Relaxed structures: CdHg4Te5

In CdHg4Te5, every Te atom was replaced by S or Se. Each began in the structure of CdHg4Te5, and the atoms and the lattice relaxed within its symmetry.

CdHg4Te5 (I-4m2), relaxed in PBEsol (SIESTA):
{"group": "I-4m2", "cell": {"a": 4.655, "c": 32.613}, "sites": [["Cd", "2b", 0, 0, 0.5], ["Hg", "4e", 0, 0, 0.0995], ["Hg", "4e", 0, 0, 0.3002], ["Te", "2c", 0, 0.5, 0.25], ["Te", "4f", 0, 0.5, 0.0494], ["Te", "4f", 0, 0.5, 0.6497]]}

CdHg4S5 (I-4m2), relaxed in PBEsol (SIESTA):
{"group": "I-4m2", "cell": {"a": 4.182, "c": 29.44}, "sites": [["Cd", "2b", 0, 0, 0.5], ["Hg", "4e", 0, 0, 0.099], ["Hg", "4e", 0, 0, 0.3003], ["S", "2c", 0, 0.5, 0.25], ["S", "4f", 0, 0.5, 0.0488], ["S", "4f", 0, 0.5, 0.6493]]}

CdHg4Se5 (I-4m2), relaxed in PBE (VASP):
{"group": "I-4m2", "cell": {"a": 4.432, "c": 31.193}, "sites": [["Cd", "2b", 0, 0, 0.5], ["Hg", "4e", 0, 0, 0.0993], ["Hg", "4e", 0, 0, 0.3002], ["Se", "2c", 0, 0.5, 0.25], ["Se", "4f", 0, 0.5, 0.049], ["Se", "4f", 0, 0.5, 0.6495]]}

CdHg4Se5 (I-4m2), relaxed in PBEsol (SIESTA):
{"group": "I-4m2", "cell": {"a": 4.379, "c": 30.815}, "sites": [["Cd", "2b", 0, 0, 0.5], ["Hg", "4e", 0, 0, 0.0991], ["Hg", "4e", 0, 0, 0.3003], ["Se", "2c", 0, 0.5, 0.25], ["Se", "4f", 0, 0.5, 0.0489], ["Se", "4f", 0, 0.5, 0.6494]]}
